Relaxed structures: NbRu

Hydrostatic pressure was applied to NbRu. The atoms and the lattice relaxed at each pressure.

NbRu (P4/mmm), at 3 GPa, relaxed in PBEsol (Quantum ESPRESSO):
{"group": "P4/mmm", "cell": {"a": 3.018, "c": 3.353}, "sites": [["Nb", "1a", 0, 0, 0], ["Ru", "1d", 0.5, 0.5, 0.5]]}

NbRu (P4/mmm), at 6 GPa, relaxed in PBEsol (Quantum ESPRESSO):
{"group": "P4/mmm", "cell": {"a": 3.008, "c": 3.34}, "sites": [["Nb", "1a", 0, 0, 0], ["Ru", "1d", 0.5, 0.5, 0.5]]}

NbRu (P4/mmm), at 12 GPa, relaxed in PBEsol (Quantum ESPRESSO):
{"group": "P4/mmm", "cell": {"a": 2.988, "c": 3.316}, "sites": [["Nb", "1a", 0, 0, 0], ["Ru", "1d", 0.5, 0.5, 0.5]]}
